Relaxed structures: WIr

The outermost plane of Ir on both faces of a (100) film of WIr was replaced by Ni, Ru or Rh. The film has 10 atoms in its cell. They relaxed, at the in-plane lattice that an earlier step gave it.

A (100) film of WIr, about 11 Å thick, relaxed in PBEsol (Quantum ESPRESSO):
10
Lattice="2.7613 0 0 0 4.8108 0 0 0 21.8809" pbc="T T F"
W 0 0.822 6.599
Ir 1.381 3.272 6.552
Ir 1.381 1.555 8.719
W 0 3.975 8.691
W 0 0.823 10.94
Ir 1.381 3.257 10.94
Ir 1.381 1.555 13.162
W 0 3.975 13.19
W 0 0.822 15.282
Ir 1.381 3.272 15.329

A (100) film of WIr, about 11 Å thick, with Ni for the outermost Ir, relaxed in PBEsol (Quantum ESPRESSO):
10
Lattice="2.7613 0 0 0 4.8108 0 0 0 21.7884" pbc="T T F"
W 0 0.797 6.62
Ni 1.381 3.281 6.585
W 0 3.96 8.647
Ir 1.381 1.586 8.696
W 0 0.81 10.894
Ir 1.381 3.269 10.894
Ir 1.381 1.586 13.092
W 0 3.96 13.142
W 0 0.797 15.169
Ni 1.381 3.281 15.203

A (100) film of WIr, about 11 Å thick, with Ru for the outermost Ir, relaxed in PBEsol (Quantum ESPRESSO):
10
Lattice="2.7613 0 0 0 4.8108 0 0 0 21.7884" pbc="T T F"
Ru 1.381 3.249 6.5
W 0 0.823 6.574
W 0 3.98 8.632
Ir 1.381 1.567 8.671
W 0 0.822 10.894
Ir 1.381 3.267 10.894
Ir 1.381 1.567 13.118
W 0 3.98 13.156
W 0 0.823 15.215
Ru 1.381 3.249 15.288

A (100) film of WIr, about 11 Å thick, with Rh for the outermost Ir, relaxed in PBEsol (Quantum ESPRESSO):
10
Lattice="2.7613 0 0 0 4.8108 0 0 0 21.7884" pbc="T T F"
Rh 1.381 3.268 6.496
W 0 0.813 6.585
W 0 3.974 8.647
Ir 1.381 1.569 8.68
W 0 0.819 10.894
Ir 1.381 3.26 10.894
Ir 1.381 1.569 13.109
W 0 3.974 13.142
W 0 0.813 15.203
Rh 1.381 3.268 15.293
